Relaxed structures: Ga2PSb

Biaxial strain was applied to Ga2PSb in the (001) plane. Positive strain is tensile. The atoms and the rest of the lattice relaxed, so that the only stress is the imposed one.

Ga2PSb (P-4m2), -2.4% biaxial strain in the (001) plane, relaxed in PBE (VASP):
{"group": "P-4m2", "cell": {"a": 4.039, "c": 5.991}, "sites": [["Ga", "2g", 0, 0.5, 0.7234], ["P", "1d", 0, 0, 0.5], ["Sb", "1b", 0.5, 0.5, 0]]}

Ga2PSb (P-4m2), -1.2% biaxial strain in the (001) plane, relaxed in PBE (VASP):
{"group": "P-4m2", "cell": {"a": 4.088, "c": 5.935}, "sites": [["Ga", "2g", 0, 0.5, 0.7234], ["P", "1d", 0, 0, 0.5], ["Sb", "1b", 0.5, 0.5, 0]]}

Ga2PSb (P-4m2), +1.2% biaxial strain in the (001) plane, relaxed in PBE (VASP):
{"group": "P-4m2", "cell": {"a": 4.188, "c": 5.82}, "sites": [["Ga", "2g", 0, 0.5, 0.7236], ["P", "1d", 0, 0, 0.5], ["Sb", "1b", 0.5, 0.5, 0]]}

Ga2PSb (P-4m2), +2.4% biaxial strain in the (001) plane, relaxed in PBE (VASP):
{"group": "P-4m2", "cell": {"a": 4.237, "c": 5.762}, "sites": [["Ga", "2g", 0, 0.5, 0.7238], ["P", "1d", 0, 0, 0.5], ["Sb", "1b", 0.5, 0.5, 0]]}

Ga2PSb (P-4m2), +2.4% biaxial strain in the (001) plane, other dimensions held, relaxed in PBE (VASP):
{"group": "P-4m2", "cell": {"a": 4.237, "c": 5.878}, "sites": [["Ga", "2g", 0, 0.5, 0.7242], ["P", "1d", 0, 0, 0.5], ["Sb", "1b", 0.5, 0.5, 0]]}
